PbMgSSe (Cm)

This crystal was built from PbHgSSe (Cm; itself made from PbS by substitution) by replacing Hg by Mg.

How was it computed?
The geometry is from PBEsol (GPAW, 550 eV cutoff) under symmetry constraints. Single-point runs followed with the hybrid HSE06 (VASP). Values from the machine-learned potential MACE-MPA-0 follow a separate relaxation.

Computing times, on virtual CPUs of a shared Intel Xeon server
Method | k-points | One run
PBEsol (GPAW) | 7×7×4 | 2.3 min on 6 CPUs
r2SCAN (VASP) | 7×7×4 | not given
HSE06 (VASP) | 4×4×2 | not given
MACE-MPA-0 | n/a | under 1 s on 1 CPU
One run is the wall time to compute the 8-atom cell from scratch, at fixed geometry with those k-points, plus any analysis of its bands, orbitals and charges, which differs between methods.

Spin-orbit coupling is left out of the properties listed below, though the crystal holds Pb. The formation energy's elemental references include the S8 molecule.

Where are the atoms?
{"space_group": "Cm (No. 8)", "abc_angstrom": [13.206, 4, 7.096], "angles": [90, 101.13, 90], "sites": [["S", "2a", 0.1212, 0, 0.3298], ["S", "2a", 0.3588, 0, 0.1163], ["Se", "2a", 0.5952, 0, 0.9072], ["Se", "2a", 0.8584, 0, 0.6093], ["Mg", "2a", 0.9784, 0, 0.0183], ["Mg", "2a", 0.7341, 0, 0.2436], ["Pb", "2a", 0.2268, 0, 0.7476], ["Pb", "2a", 0.494, 0, 0.4834]]}

What is known of its stability?
At 0 K, MACE-MPA-0 finds it unstable, with imaginary vibration at the zone centre (down to 54i cm⁻¹).

What does the calculation predict?
Property | PBEsol | HSE06 | MACE-MPA-0
Band gap (eV) | 0.66 | 1.26 | n/a
Formation energy (eV/atom) | −0.889 | n/a | −0.865
Volume per atom (Å³) | 22.99 | n/a | 24.32
Harmonic-mean electron mass (m_e) | 0.192 | n/a | n/a

In PBEsol the gap is indirect; the valence edge is mainly Se p, S p and Pb s.